Crystal record: Gd3Y3Fe23 (R3m)

The starting structure is Materials Project mp-1225167.

Method
VASP relaxed the atoms and the lattice in PBE+U, with PBE PAW potentials (Fe_pv, Y_sv, Gd), a 520 eV cutoff, Gaussian smearing of 0.1 eV, U = 6 eV on Gd f and 4×4×4 k-points along the computed cell's own vectors. The spins are collinear and spin–orbit coupling is left out, so no moment has an orbital part. An atom's moment is the part within a sphere round it, so the atoms' moments needn't add up to the cell's. In a test, such moments on V to Ni lay typically 0.2 to 0.4 μB from measured ordered moments. In a test, a search of spin orders like the one below ended with antiparallel spins for three in four known antiferromagnets, and with parallel ones for seven in eight ferromagnets.

Computing times, on virtual CPUs of a shared server
Method | k-points | Work | Runs | Total CPU time
PBE+U (VASP) | 4×4×4 | 1 cell of 29 atoms, relaxed | 4 | 28 h
A total includes any relaxation, mostly from another method's geometry, and further runs for band edges, spin states, other properties or references, whose cells and meshes can differ.

The PBE+U formation energy is against the pure elements, each relaxed by the same method, and has no fitted corrections. In a test on known compounds, such values lay typically 0.05 eV per atom from measured enthalpies, and over 0.18 in one case of ten. It doesn't show whether the crystal is stable against other compounds.

Results
Property | Method and value
Net spin moment of the 29-atom cell | PBE+U gives 27.69 μB
Formation energy | PBE+U gives −0.032 eV/atom
Volume | PBE+U gives 15.07 Å³ per atom

In PBE+U the state given has antiparallel spins that don't cancel, and no gap or one of under 0.1 eV. Its spins started with sizes of 3 μB on Fe and 7 μB on Gd. The crystal was first relaxed from a start with the spin of Gd opposed to those of the 3d metals, and one other pattern of signs was then tried at that geometry. The first state is the one given. The other had parallel spins, with a net moment of 71.84 μB for this cell, and lay 35 meV per atom of Fe or Gd above it. An order that wasn't tried may lie lower. The relaxation kept the symmetry of the atoms and their starting spins. Any distortions of under 0.02 Å were then averaged out.

Structure
The crystal is trigonal, R3m (No. 160, hexagonal axes), with a = 8.516 Å, c = 20.872 Å. These and the sites are of the conventional cell, and the computed one has 29 atoms.

Element | Site | Position | Spin moment in PBE+U (μB)
Fe | 3a | 0, 0, 0.6770 | 2.34
Fe | 9b | 0.5678, 0.1357, 0.1080 | 2.30
Fe | 3a | 0, 0, 0.3245 | 2.28
Fe | 9b | 0.0981, 0.1962, 0.2254 | 2.32
Fe | 3a | 0, 0, 0.0001 | 2.43
Fe | 3a | 0, 0, 0.8776 | 2.53
Fe | 9b | 0.3249, 0.1624, 0.0408 | 2.51
Fe | 3a | 0, 0, 0.1217 | 2.50
Fe | 9b | 0.3409, 0.1705, 0.2928 | 2.52
Fe | 9b | 0.3323, 0.1661, 0.1661 | 2.19
Fe | 9b | 0.0012, 0.5006, 0.0006 | 2.19
Y | 9b | 0.1928, 0.3856, 0.0962 | −0.47
Gd | 9b | 0.0543, 0.5272, 0.2365 | −7.14